Relaxed structures: In3GaTeS3

Biaxial strain was applied to In3GaTeS3 in the (001) plane. Positive strain is tensile. Indices refer to the conventional cell of the ordered crystal (Pm). The atoms and the rest of the lattice relaxed, so that the only stress is the imposed one.

In3GaTeS3 (Pm), relaxed in LDA (VASP) (doubtful: it relaxed to a cell whose proportions differ from the given one's by over 8%):
{"group": "Pm", "cell": {"a": 4.5, "b": 3.944, "c": 10.615, "beta": 90.68}, "sites": [["Ga", "1b", 0.6362, 0.5, 0.367], ["In", "1a", 0.1182, 0, 0.1271], ["In", "1a", 0.851, 0, 0.8949], ["In", "1b", 0.4702, 0.5, 0.6066], ["S", "1a", 0.9399, 0, 0.3484], ["S", "1b", 0.468, 0.5, 0.1612], ["S", "1b", 0.5043, 0.5, 0.8517], ["Te", "1a", 0.0123, 0, 0.6431]]}

In3GaTeS3 (Pm), relaxed in r2SCAN+D3(BJ) (our DFT code):
{"group": "Pm", "cell": {"a": 4.677, "b": 3.985, "c": 10.719, "beta": 90.65}, "sites": [["Ga", "1b", 0.6353, 0.5, 0.3682], ["In", "1a", 0.1184, 0, 0.1272], ["In", "1a", 0.8584, 0, 0.8938], ["In", "1b", 0.4624, 0.5, 0.6067], ["S", "1a", 0.9216, 0, 0.3437], ["S", "1b", 0.4504, 0.5, 0.1666], ["S", "1b", 0.5271, 0.5, 0.8492], ["Te", "1a", 0.0264, 0, 0.6445]]}

In3GaTeS3 (Pm), +0.5% biaxial strain in the (001) plane, relaxed in LDA (VASP) (doubtful: it relaxed to a cell whose proportions differ from the given one's by over 8%):
{"group": "Pm", "cell": {"a": 4.522, "b": 3.965, "c": 10.592, "beta": 90.7}, "sites": [["Ga", "1b", 0.6363, 0.5, 0.3673], ["In", "1a", 0.1193, 0, 0.1272], ["In", "1a", 0.8522, 0, 0.8946], ["In", "1b", 0.4681, 0.5, 0.607], ["S", "1a", 0.9362, 0, 0.3479], ["S", "1b", 0.4651, 0.5, 0.1616], ["S", "1b", 0.5085, 0.5, 0.8517], ["Te", "1a", 0.0143, 0, 0.6427]]}

In3GaTeS3 (Pm), +1% biaxial strain in the (001) plane, relaxed in LDA (VASP) (doubtful: it relaxed to a cell whose proportions differ from the given one's by over 8%):
{"group": "Pm", "cell": {"a": 4.545, "b": 3.985, "c": 10.569, "beta": 90.71}, "sites": [["Ga", "1b", 0.6364, 0.5, 0.3675], ["In", "1a", 0.1203, 0, 0.1273], ["In", "1a", 0.8534, 0, 0.8943], ["In", "1b", 0.466, 0.5, 0.6074], ["S", "1a", 0.9324, 0, 0.3474], ["S", "1b", 0.4621, 0.5, 0.162], ["S", "1b", 0.5128, 0.5, 0.8517], ["Te", "1a", 0.0167, 0, 0.6423]]}

In3GaTeS3 (Pm), +1.5% biaxial strain in the (001) plane, relaxed in r2SCAN (our DFT code):
{"group": "Pm", "cell": {"a": 4.97, "b": 4.063, "c": 10.629, "beta": 90.85}, "sites": [["Ga", "1b", 0.6275, 0.5, 0.3697], ["In", "1a", 0.1152, 0, 0.1298], ["In", "1a", 0.8753, 0, 0.8908], ["In", "1b", 0.4538, 0.5, 0.6091], ["S", "1a", 0.8841, 0, 0.338], ["S", "1b", 0.4171, 0.5, 0.1728], ["S", "1b", 0.5691, 0.5, 0.8465], ["Te", "1a", 0.0578, 0, 0.6432]]}

In3GaTeS3 (Pm), +1.5% biaxial strain in the (001) plane, relaxed in PBEsol (our DFT code):
{"group": "Pm", "cell": {"a": 4.646, "b": 4.037, "c": 10.643, "beta": 90.85}, "sites": [["Ga", "1b", 0.6359, 0.5, 0.3681], ["In", "1a", 0.1197, 0, 0.1282], ["In", "1a", 0.8576, 0, 0.8929], ["In", "1b", 0.4623, 0.5, 0.6083], ["S", "1a", 0.9235, 0, 0.3461], ["S", "1b", 0.4531, 0.5, 0.1641], ["S", "1b", 0.5245, 0.5, 0.8505], ["Te", "1a", 0.0233, 0, 0.6418]]}

In3GaTeS3 (Pm), +1.5% biaxial strain in the (001) plane, relaxed in LDA (VASP):
{"group": "Pm", "cell": {"a": 4.567, "b": 4.004, "c": 10.548, "beta": 90.72}, "sites": [["Ga", "1b", 0.6363, 0.5, 0.3677], ["In", "1a", 0.1211, 0, 0.1274], ["In", "1a", 0.8547, 0, 0.894], ["In", "1b", 0.4641, 0.5, 0.6078], ["S", "1a", 0.9285, 0, 0.3469], ["S", "1b", 0.459, 0.5, 0.1625], ["S", "1b", 0.5172, 0.5, 0.8517], ["Te", "1a", 0.0192, 0, 0.6419]]}

In3GaTeS3 (Pm), +1.5% biaxial strain in the (001) plane, relaxed in r2SCAN+D3(BJ) (our DFT code):
{"group": "Pm", "cell": {"a": 4.748, "b": 4.045, "c": 10.658, "beta": 90.71}, "sites": [["Ga", "1b", 0.6336, 0.5, 0.3688], ["In", "1a", 0.1193, 0, 0.128], ["In", "1a", 0.8631, 0, 0.8928], ["In", "1b", 0.4577, 0.5, 0.6079], ["S", "1a", 0.9089, 0, 0.3421], ["S", "1b", 0.4399, 0.5, 0.1681], ["S", "1b", 0.5412, 0.5, 0.8487], ["Te", "1a", 0.0362, 0, 0.6436]]}

In3GaTeS3 (Pm), +1.5% biaxial strain in the (001) plane, other dimensions held, relaxed in r2SCAN (our DFT code):
{"group": "Pm", "cell": {"a": 4.97, "b": 4.063, "c": 10.682, "beta": 90.82}, "sites": [["Ga", "1b", 0.6265, 0.5, 0.3696], ["In", "1a", 0.1134, 0, 0.13], ["In", "1a", 0.8766, 0, 0.8906], ["In", "1b", 0.4551, 0.5, 0.609], ["S", "1a", 0.8831, 0, 0.3379], ["S", "1b", 0.4153, 0.5, 0.1735], ["S", "1b", 0.5708, 0.5, 0.8458], ["Te", "1a", 0.0593, 0, 0.6436]]}

In3GaTeS3 (Pm), +1.5% biaxial strain in the (001) plane, other dimensions held, relaxed in PBEsol (our DFT code):
{"group": "Pm", "cell": {"a": 4.646, "b": 4.037, "c": 10.704, "beta": 90.79}, "sites": [["Ga", "1b", 0.6345, 0.5, 0.3681], ["In", "1a", 0.1174, 0, 0.1283], ["In", "1a", 0.8592, 0, 0.8926], ["In", "1b", 0.4648, 0.5, 0.6082], ["S", "1a", 0.9221, 0, 0.3458], ["S", "1b", 0.451, 0.5, 0.165], ["S", "1b", 0.5262, 0.5, 0.8498], ["Te", "1a", 0.0248, 0, 0.6422]]}

In3GaTeS3 (Pm), +1.5% biaxial strain in the (001) plane, other dimensions held, relaxed in LDA (VASP) (doubtful: it relaxed to a cell whose proportions differ from the given one's by over 8%):
{"group": "Pm", "cell": {"a": 4.567, "b": 4.004, "c": 10.615, "beta": 90.69}, "sites": [["Ga", "1b", 0.6348, 0.5, 0.3677], ["In", "1a", 0.1184, 0, 0.1276], ["In", "1a", 0.8567, 0, 0.8937], ["In", "1b", 0.4666, 0.5, 0.6077], ["S", "1a", 0.927, 0, 0.3466], ["S", "1b", 0.4567, 0.5, 0.1634], ["S", "1b", 0.5192, 0.5, 0.851], ["Te", "1a", 0.0206, 0, 0.6423]]}
